VPdSi (P63/mmc)

This crystal was derived from VCoSi (P63mc) by replacing Co by Pd.

Structure relaxed by r2SCAN in our DFT code. Also run on that structure: LDA+SOC (VASP). Relaxed separately: the hybrid HSE06 (our DFT code) and PBEsol (our DFT code).

Computing times, on virtual CPUs of a shared Intel Xeon server
Method | k-points | One run
r2SCAN (our DFT code) | 11×11×7 | 69 s on 1 CPU
r2SCAN (VASP) | 11×11×7 | not given
PBEsol (our DFT code) | 11×11×7 | 56 s on 1 CPU
LDA+SOC (VASP) | 11×11×7 | not given
r2SCAN (our DFT code, second run) | 11×11×7 | 3.8 min on 1 CPU
TM (VASP) | 11×11×7 | not given
HSE06 (our DFT code) | 9×9×6 | 77 s on 8 CPUs
One run is the wall time to compute the 6-atom cell from scratch, at fixed geometry with those k-points, plus any analysis of its bands, orbitals and charges, which differs between methods.

r2SCAN tends to overstate a metal's moments. HSE06 tends to make a metal's bands too wide and its moments too large, so a GGA is often nearer to measurement. The density of states is a broadened average over interpolated bands, and can be 20% or more from the value at the Fermi level itself. The spins were started parallel, and another order may lie lower.

The crystal is hexagonal (P63/mmc). Its primitive cell in JSON:
{"lattice_angstrom": [[4.2069, 0.0, 0.0], [-2.1034, 3.6432, 0.0], [0.0, 0.0, 5.5381]], "species": ["Si", "Si", "V", "V", "Pd", "Pd"], "fractional": [[0.3333, 0.6667, 0.7204], [0.6667, 0.3333, 0.2204], [0.0, 0.0, 0.9704], [0.0, 0.0, 0.4704], [0.3333, 0.6667, 0.2204], [0.6667, 0.3333, 0.7204]]}

Property | r2SCAN | HSE06 | PBEsol | LDA+SOC
Formation energy (eV/atom) | −0.441 | −0.685 | −0.460 | n/a
Spin moment per atom (μB) | 0.76 | 0.85 | 0.13 | 0.05
Volume per atom (Å³) | 14.15 | 14.19 | 13.36 | n/a
Density of states at E_F (states/eV per atom) | 0.57 | 0.24 | 1.00 | 1.07

It has no band gap in r2SCAN, and the states at the Fermi level are mainly V d. It has none in HSE06 either. The machine-learned potential MACE-MPA-0 has no result, as it relaxes the parent to another structure.